Computed properties of Ca2AlBiO6 (P21/c)

The starting structure is a calculated one from the Alexandria database (agm004954150).

We optimised the atoms and lattice with plane-wave HSE06 in our DFT code, keeping the symmetry. We then ran TM (VASP) on the result. For comparison we relaxed it with r2SCAN (our DFT code) and the machine-learned potential MACE-MPA-0+D3(BJ).

Computing times, on virtual CPUs of a shared AMD EPYC server
Method | k-points | One run
HSE06 (our DFT code) | 5×4×3 | 70 s on 2 CPUs
HSE06 (VASP) | 3×3×2 | not given
r2SCAN (our DFT code) | 5×4×3 | 66 s on 1 CPU
TM (VASP) | 5×4×3 | not given
r2SCAN+D3(BJ)-ATM (our DFT code) | 5×4×3 | 75 s on 2 CPUs
HSEsol (VASP) | 3×2×2 | not given
MACE-MPA-0+D3(BJ) | n/a | under 1 s on 1 CPU
One run is the wall time to compute the 20-atom cell from scratch, at fixed geometry with those k-points, plus any analysis of its bands, orbitals and charges, which differs between methods. Semilocal runs correct the energies, forces and stresses of HSE06 (VASP) for a coarse k-mesh, and a single run's time leaves them out.

Spin-orbit coupling is left out of the properties listed below, though the crystal holds Bi. TM is Tao and Mo's meta-GGA, which comes from an expansion of the density matrix. TM typically makes a semiconductor's gap 1.0 eV too narrow.

The crystal is monoclinic, P21/c (No. 14), with a = 5.427 Å, b = 5.548 Å, c = 9.426 Å, β = 124.8°. Its sites are O 4e (0.169, 0.970, 0.260), 4e (0.260, 0.304, 0.047), 4e (0.356, 0.785, 0.049); Al 2d (1/2, 0, 1/2); Ca 4e (0.737, 0.049, 0.249); Bi 2a (0, 0, 0). Ca has 8 O at 2.33 to 2.74 Å; Al has 6 O at 1.93 Å; Bi has 6 O at 2.08 to 2.09 Å.

At 0 K, PBEsol in our DFT code finds no imaginary vibration at the zone centre.

Property | HSE06 | r2SCAN | MACE-MPA-0+D3(BJ) | TM
Band gap (eV) | 3.39 | 2.31 | n/a | 2.19
Formation energy (eV/atom) | −2.303 | −2.507 | −2.541 | n/a
Volume per atom (Å³) | 11.65 | 11.73 | 11.96 | n/a
Bulk modulus (GPa) | n/a | n/a | 150 | n/a
Harmonic-mean electron mass (m_e) | n/a | 0.687 | n/a | 0.609
Harmonic-mean hole mass (m_e) | n/a | 2.93 | n/a | 2.85

In HSE06 the gap is indirect; the conduction edge is mainly O p and Bi s.